Computed properties of Pb2PF (Pm)

This crystal was derived from Sn2NF (Pm; itself made from SnO by substitution) by replacing Sn by Pb, then replacing N by P.

How was it computed?
The geometry is from rev-vdW-DF2 (VASP, 520 eV cutoff) under symmetry constraints.

Computing times, on virtual CPUs of a shared server
Method | k-points | One run
rev-vdW-DF2 (VASP) | 10×11×6 | 2.8 min on 4 CPUs
One run is the wall time to compute the 4-atom cell from scratch, at fixed geometry with those k-points, plus any analysis of its bands, orbitals and charges, which differs between methods.

A machine-learned potential finds that this structure, once disturbed, distorts and gains at least 26 meV per atom. The density of states is a broadened average over interpolated bands, and can be 20% or more from the value at the Fermi level itself. The formation energy's elemental references include orthorhombic P. The Fermi velocity is from interpolated bands, which at times puts it 10 to 20% too low.

Where are the atoms?
The crystal is monoclinic (Pm). Its primitive cell in extended XYZ format, in Å:
4
Lattice="3.8102 0 0.401 0 3.8359 0 0.6628 0 6.6516" pbc="T T T"
P 1.317 0 1.238
F 4.245 1.918 5.464
Pb 2.111 0 5.261
Pb 3.179 1.918 2.343

What does the calculation predict?
Method | Formation energy (eV/atom) | Volume per atom (Å³) | Density of states at E_F (states/eV per atom) | Mean Fermi velocity (10⁵ m/s)
rev-vdW-DF2 | −0.708 | 24.05 | 0.29 | 4.8

It has no band gap in rev-vdW-DF2, and the states at the Fermi level are mainly Pb p and P p.